Tetragonal Ti3W2Ru from first principles

This crystal was derived from Ta3W2Ru (P4/mmm) by replacing Ta by Ti.

r2SCAN: meta-GGA DFT (our DFT code), gave the structure
HSE06: hybrid DFT (our DFT code), relaxed for itself

Computing times, on virtual CPUs of a shared AMD EPYC server
Method | k-points | One run
r2SCAN (our DFT code) | 11×11×4 | 34 s on 1 CPU
TPSS (VASP) | 11×11×4 | not given
HSE06 (our DFT code) | 9×9×3 | 59 s on 2 CPUs
PBEsol+DMFT (w2dynamics) | 14×14×4 | not given
One run is the wall time to compute the 6-atom cell from scratch, at fixed geometry with those k-points, plus any analysis of its bands, orbitals and charges, which differs between methods. DMFT's k-points and times are for primitive cells, which can have fewer atoms, and one run covers its bands and all the iterations of its loop.

The plasma energy is the unscreened one, from the bands' slopes on the Fermi surface, which was sampled on a fine grid of its own, and not on the k-mesh. It is not the plasmon's energy, which is shifted by transitions between bands. Among metals that have been measured, Drude fits to optical data mostly come within 10% of such values for simple and noble metals. They are up to about 40% lower for transition metals and their compounds, and lower still for strongly correlated ones. The mean over directions is a root mean square, and can be far from the value in any one direction: here the values in the basal plane and along c differ by a factor of up to 1.5. Spin-orbit coupling can matter with W: in tests on metals with 5d elements, it lowered the plasma energy by 5% typically and 17% at most. The resistivity is only the part that phonons cause in a perfect, ordered crystal, by the Boltzmann equation with harmonic phonons and no thermal expansion. In tests, half of 74 compounds measured 1.1 to 2 times r2SCAN's value, or 1.2 to 2.1 times PBEsol's, in part from their defects. A quarter measured more, carbides often several times as much, and a few about a third less than was computed. Spin-orbit coupling is left out, and can matter with W: in tests with Ta, W, Re, Ir and Pt, leaving it out put the resistivity 4 to 36% low. With a mean free path under about 3 nm a real metal's resistivity begins to saturate. That is left out, and may be why PBEsol puts titanium's and vanadium's about 25% high. Vanadium's is 60% high in r2SCAN, which makes its coupling too strong. The mean over directions is the inverse of the mean conductivity, and is near a polycrystal's value. HSE06 tends to make a metal's bands too wide and its moments too large, so a GGA is often nearer to measurement.

The crystal is tetragonal (P4/mmm). Its primitive cell in JSON:
{"lattice_angstrom": [[3.1016, 0.0, 0.0], [0.0, 3.1016, 0.0], [0.0, 0.0, 9.585]], "species": ["Ru", "Ti", "Ti", "Ti", "W", "W"], "fractional": [[0.5, 0.5, 0.5], [0.0, 0.0, 0.0], [0.0, 0.0, 0.3411], [0.0, 0.0, 0.6589], [0.5, 0.5, 0.1675], [0.5, 0.5, 0.8325]]}

At 0 K, r2SCAN finds no imaginary vibration in a supercell of 192 atoms.

Property | r2SCAN | HSE06
Formation energy (eV/atom) | −0.213 | −0.218
Volume per atom (Å³) | 15.37 | 15.26
Resistivity from phonons at 300 K (mean over directions), in μΩ cm | 26.4 | n/a
Drude plasma energy (mean over directions), in eV | 6.49 | n/a

It has no band gap in r2SCAN, and the states at the Fermi level are mainly Ti d and W d. It has none in HSE06 either. The machine-learned potential SevenNet-0 disagrees on the formation energy, giving −0.422 eV/atom. PBEsol in our DFT code disagrees on the resistivity from phonons at 300 K (mean over directions), giving 19.7 μΩ cm. Dynamical mean-field theory (PBEsol+DMFT in w2dynamics; U = 4.7 eV and J = 0.62 eV on Ru d; U = 3.7 eV and J = 0.57 eV on Ti d) describes the paramagnet at 600 K. Such results depend on U and J. The paramagnet is a Fermi liquid. It has a mass enhancement of 1.1 and no large unscreened d moment.